Relaxed structures: SbVAs2F2

Biaxial strain was applied to SbVAs2F2 in the (0001) plane. Positive strain is tensile. Indices refer to the conventional cell of the ordered crystal (P-6m2). The atoms and the rest of the lattice relaxed, so that the only stress is the imposed one.

SbVAs2F2 (P-6m2), -1.5% biaxial strain in the (0001) plane, relaxed in PBE+D3(BJ) (GPAW):
{"group": "P-6m2", "cell": {"a": 2.954, "c": 12.847}, "sites": [["As", "2h", "1/3", "2/3", 0.3476], ["F", "2g", 0, 0, 0.1332], ["Sb", "1c", "1/3", "2/3", 0], ["V", "1b", 0, 0, 0.5]]}

SbVAs2F2 (P-6m2), -3% biaxial strain in the (0001) plane, relaxed in PBE+D3(BJ) (GPAW):
{"group": "P-6m2", "cell": {"a": 2.909, "c": 12.905}, "sites": [["As", "2h", "1/3", "2/3", 0.3468], ["F", "2g", 0, 0, 0.134], ["Sb", "1c", "1/3", "2/3", 0], ["V", "1b", 0, 0, 0.5]]}

SbVAs2F2 (P-6m2), -4.5% biaxial strain in the (0001) plane, relaxed in PBE+D3(BJ) (GPAW):
{"group": "P-6m2", "cell": {"a": 2.864, "c": 12.941}, "sites": [["As", "2h", "1/3", "2/3", 0.3455], ["F", "2g", 0, 0, 0.1355], ["Sb", "1c", "1/3", "2/3", 0], ["V", "1b", 0, 0, 0.5]]}

SbVAs2F2 (P-6m2), -4.5% biaxial strain in the (0001) plane, other dimensions held, relaxed in PBE+D3(BJ) (GPAW):
{"group": "P-6m2", "cell": {"a": 2.864, "c": 12.778}, "sites": [["As", "2h", "1/3", "2/3", 0.344], ["F", "2g", 0, 0, 0.1374], ["Sb", "1c", "1/3", "2/3", 0], ["V", "1b", 0, 0, 0.5]]}
